K4CoNi3F12 (Im-3m)

The starting structure is that of K4MgCu3F12 (Im-3m), with Cu replaced by Ni, and Mg replaced by Co.

Method
VASP relaxed the atoms and the lattice in PBE+U, with PBE PAW potentials (F, K_sv, Co, Ni_pv), a 520 eV cutoff, Gaussian smearing of 0.05 eV, U = 3.32 eV on Co d, U = 6.2 eV on Ni d and 4×4×4 k-points along the computed cell's own vectors. r2SCAN was run once at that geometry, with no U, from the same starting spins. The spins are collinear and spin–orbit coupling is left out, so no moment has an orbital part. An atom's moment is the part within a sphere round it, so the atoms' moments needn't add up to the cell's. In a test, such moments on V to Ni lay typically 0.2 to 0.4 μB from measured ordered moments. In a test, a search of spin orders like the one below ended with antiparallel spins for three in four known antiferromagnets, and with parallel ones for seven in eight ferromagnets.

Computing times, on virtual CPUs of a shared Intel Xeon server
Method | k-points | Work | Runs | Total CPU time
PBE+U (VASP) | 4×4×4 | 1 cell of 20 atoms, relaxed | 11 | 16 h
r2SCAN (VASP) | 4×4×4 | 1 cell of 20 atoms, fixed geometry | 1 | 3.5 h
A total includes any relaxation, mostly from another method's geometry, and further runs for band edges, spin states, other properties or references, whose cells and meshes can differ.

The PBE+U formation energy is against the pure elements, each relaxed by the same method but with no U on Co or Ni. It includes the fitted corrections of Wang et al. (2021) that the Materials Project uses: −0.462 eV for each F, −1.638 eV for each Co and −2.541 eV for each Ni. In a test on known compounds, such values lay typically 0.05 eV per atom from measured enthalpies, and over 0.18 in one case of ten. It doesn't show whether the crystal is stable against other compounds.

Structure
The crystal is cubic (Im-3m). Its 20-atom cell in extended XYZ format, in Å:
20
Lattice="-4.0784 4.0784 4.0784 4.0784 -4.0784 4.0784 4.0784 4.0784 -4.0784" pbc="T T T"
F 4.08 2.031 -0.008
F 4.08 4.07 -2.033
F 2.027 4.07 4.071
F -2.024 4.07 4.071
F 4.08 -2.033 4.071
F 4.08 4.07 2.018
F 4.08 2.017 4.071
F 0.002 2.031 4.071
F 2.041 -0.008 4.071
F 2.041 4.07 -0.008
F 0.002 4.07 2.032
F 4.08 -0.008 2.032
K 2.041 2.031 2.032
K 2.041 6.11 2.032
K 6.119 2.031 2.032
K 2.041 2.031 6.11
Co 4.08 4.07 4.071
Ni 4.08 4.07 -0.008
Ni 0.002 4.07 4.071
Ni 4.08 -0.008 4.071

Spin moments in μB, in the same order of atoms:
PBE+U: 0.00 0.04 0.00 0.00 0.00 0.04 0.00 0.00 0.00 0.00 −0.04 −0.04 0.00 0.00 0.00 0.00 2.78 1.84 −1.84 −1.84
r2SCAN: 0.00 0.06 0.00 0.00 0.00 0.06 0.00 0.00 0.00 0.00 −0.06 −0.06 0.00 0.00 0.00 0.00 2.74 1.74 −1.75 −1.75

Results
Property | Method and value
Net spin moment of the 20-atom cell | PBE+U gives 1.00 μB, r2SCAN gives 1.00 μB
Formation energy | PBE+U gives −2.673 eV/atom
Volume | PBE+U gives 13.57 Å³ per atom

In PBE+U the state given has antiparallel spins that don't cancel, and a gap at the computed k-points. Its spins started with sizes of 4 μB on Co and 3 μB on Ni. The crystal was first relaxed from a start with parallel spins, and two other patterns of signs were then tried at that geometry. The lower lay 90 meV per atom of Co or Ni below the first state, so it was relaxed in its turn and was taken further. The first had parallel spins, with a net moment of 9.00 μB for this cell. An order that wasn't tried may lie lower. While the symmetry was kept, the lowest of these states had partly filled d levels and no gap. So it was relaxed again with no symmetry, which lets the d orbitals fill otherwise. That lowered it by 46 meV per atom, and gave the structure and values here. The orders weren't compared again. Any distortions of under 0.02 Å were then averaged out.